Relaxed structures: Ga2BP3

Biaxial strain was applied to Ga2BP3 in the (0001) plane. Positive strain is tensile. Indices refer to the conventional cell of the ordered crystal (P3m1). On the cubic axes of the simpler crystal in which B and Ga aren't told apart, (0001) is of the type {111}. The atoms and the rest of the lattice relaxed, so that the only stress is the imposed one.

Ga2BP3 (P3m1), relaxed in r2SCAN (VASP):
{"group": "P3m1", "cell": {"a": 3.647, "c": 9.03}, "sites": [["B", "1b", "1/3", "2/3", 0.3269], ["Ga", "1a", 0, 0, 0.0112], ["Ga", "1c", "2/3", "1/3", 0.6545], ["P", "1a", 0, 0, 0.7531], ["P", "1b", "1/3", "2/3", 0.1099], ["P", "1c", "2/3", "1/3", 0.3945]]}

Ga2BP3 (P3m1), relaxed in MS2 (GPAW):
{"group": "P3m1", "cell": {"a": 3.662, "c": 9.11}, "sites": [["B", "1b", "1/3", "2/3", 0.3267], ["Ga", "1a", 0, 0, 0.0117], ["Ga", "1c", "2/3", "1/3", 0.653], ["P", "1a", 0, 0, 0.7537], ["P", "1b", "1/3", "2/3", 0.112], ["P", "1c", "2/3", "1/3", 0.3929]]}

Ga2BP3 (P3m1), -0.75% biaxial strain in the (0001) plane, relaxed in r2SCAN (VASP):
{"group": "P3m1", "cell": {"a": 3.62, "c": 9.055}, "sites": [["B", "1b", "1/3", "2/3", 0.3271], ["Ga", "1a", 0, 0, 0.0106], ["Ga", "1c", "2/3", "1/3", 0.6537], ["P", "1a", 0, 0, 0.7536], ["P", "1b", "1/3", "2/3", 0.1105], ["P", "1c", "2/3", "1/3", 0.3945]]}

Ga2BP3 (P3m1), -0.75% biaxial strain in the (0001) plane, relaxed in PBEsol (VASP):
{"group": "P3m1", "cell": {"a": 3.603, "c": 9.044}, "sites": [["B", "1b", "1/3", "2/3", 0.3279], ["Ga", "1a", 0, 0, 0.0104], ["Ga", "1c", "2/3", "1/3", 0.6527], ["P", "1a", 0, 0, 0.7538], ["P", "1b", "1/3", "2/3", 0.1115], ["P", "1c", "2/3", "1/3", 0.3937]]}

Ga2BP3 (P3m1), -0.75% biaxial strain in the (0001) plane, relaxed in MS2 (GPAW):
{"group": "P3m1", "cell": {"a": 3.635, "c": 9.14}, "sites": [["B", "1b", "1/3", "2/3", 0.3268], ["Ga", "1a", 0, 0, 0.0111], ["Ga", "1c", "2/3", "1/3", 0.6521], ["P", "1a", 0, 0, 0.7542], ["P", "1b", "1/3", "2/3", 0.1128], ["P", "1c", "2/3", "1/3", 0.3929]]}

Ga2BP3 (P3m1), -1.5% biaxial strain in the (0001) plane, relaxed in r2SCAN (VASP):
{"group": "P3m1", "cell": {"a": 3.593, "c": 9.081}, "sites": [["B", "1b", "1/3", "2/3", 0.3272], ["Ga", "1a", 0, 0, 0.01], ["Ga", "1c", "2/3", "1/3", 0.6528], ["P", "1a", 0, 0, 0.7541], ["P", "1b", "1/3", "2/3", 0.1112], ["P", "1c", "2/3", "1/3", 0.3945]]}

Ga2BP3 (P3m1), -1.5% biaxial strain in the (0001) plane, relaxed in PBEsol (VASP):
{"group": "P3m1", "cell": {"a": 3.576, "c": 9.072}, "sites": [["B", "1b", "1/3", "2/3", 0.328], ["Ga", "1a", 0, 0, 0.0098], ["Ga", "1c", "2/3", "1/3", 0.6518], ["P", "1a", 0, 0, 0.7544], ["P", "1b", "1/3", "2/3", 0.1123], ["P", "1c", "2/3", "1/3", 0.3937]]}

Ga2BP3 (P3m1), -1.5% biaxial strain in the (0001) plane, relaxed in MS2 (GPAW):
{"group": "P3m1", "cell": {"a": 3.607, "c": 9.17}, "sites": [["B", "1b", "1/3", "2/3", 0.327], ["Ga", "1a", 0, 0, 0.0105], ["Ga", "1c", "2/3", "1/3", 0.6512], ["P", "1a", 0, 0, 0.7548], ["P", "1b", "1/3", "2/3", 0.1136], ["P", "1c", "2/3", "1/3", 0.3929]]}

Ga2BP3 (P3m1), -2.25% biaxial strain in the (0001) plane, relaxed in r2SCAN (VASP):
{"group": "P3m1", "cell": {"a": 3.565, "c": 9.108}, "sites": [["B", "1b", "1/3", "2/3", 0.3274], ["Ga", "1a", 0, 0, 0.0095], ["Ga", "1c", "2/3", "1/3", 0.6519], ["P", "1a", 0, 0, 0.7547], ["P", "1b", "1/3", "2/3", 0.112], ["P", "1c", "2/3", "1/3", 0.3945]]}

Ga2BP3 (P3m1), -2.25% biaxial strain in the (0001) plane, relaxed in PBEsol (VASP):
{"group": "P3m1", "cell": {"a": 3.548, "c": 9.1}, "sites": [["B", "1b", "1/3", "2/3", 0.3282], ["Ga", "1a", 0, 0, 0.0092], ["Ga", "1c", "2/3", "1/3", 0.6509], ["P", "1a", 0, 0, 0.755], ["P", "1b", "1/3", "2/3", 0.1131], ["P", "1c", "2/3", "1/3", 0.3938]]}

Ga2BP3 (P3m1), -2.25% biaxial strain in the (0001) plane, relaxed in MS2 (GPAW):
{"group": "P3m1", "cell": {"a": 3.58, "c": 9.201}, "sites": [["B", "1b", "1/3", "2/3", 0.3272], ["Ga", "1a", 0, 0, 0.0099], ["Ga", "1c", "2/3", "1/3", 0.6502], ["P", "1a", 0, 0, 0.7553], ["P", "1b", "1/3", "2/3", 0.1144], ["P", "1c", "2/3", "1/3", 0.3929]]}

Ga2BP3 (P3m1), -2.25% biaxial strain in the (0001) plane, other dimensions held, relaxed in r2SCAN (VASP):
{"group": "P3m1", "cell": {"a": 3.565, "c": 9.031}, "sites": [["B", "1b", "1/3", "2/3", 0.3278], ["Ga", "1a", 0, 0, 0.0096], ["Ga", "1c", "2/3", "1/3", 0.6523], ["P", "1a", 0, 0, 0.7543], ["P", "1b", "1/3", "2/3", 0.1116], ["P", "1c", "2/3", "1/3", 0.3945]]}

Ga2BP3 (P3m1), -2.25% biaxial strain in the (0001) plane, other dimensions held, relaxed in PBEsol (VASP):
{"group": "P3m1", "cell": {"a": 3.548, "c": 9.016}, "sites": [["B", "1b", "1/3", "2/3", 0.3286], ["Ga", "1a", 0, 0, 0.0094], ["Ga", "1c", "2/3", "1/3", 0.6512], ["P", "1a", 0, 0, 0.7546], ["P", "1b", "1/3", "2/3", 0.1126], ["P", "1c", "2/3", "1/3", 0.3936]]}

Ga2BP3 (P3m1), -2.25% biaxial strain in the (0001) plane, other dimensions held, relaxed in MS2 (GPAW):
{"group": "P3m1", "cell": {"a": 3.58, "c": 9.11}, "sites": [["B", "1b", "1/3", "2/3", 0.3277], ["Ga", "1a", 0, 0, 0.0101], ["Ga", "1c", "2/3", "1/3", 0.6506], ["P", "1a", 0, 0, 0.7549], ["P", "1b", "1/3", "2/3", 0.114], ["P", "1c", "2/3", "1/3", 0.3928]]}
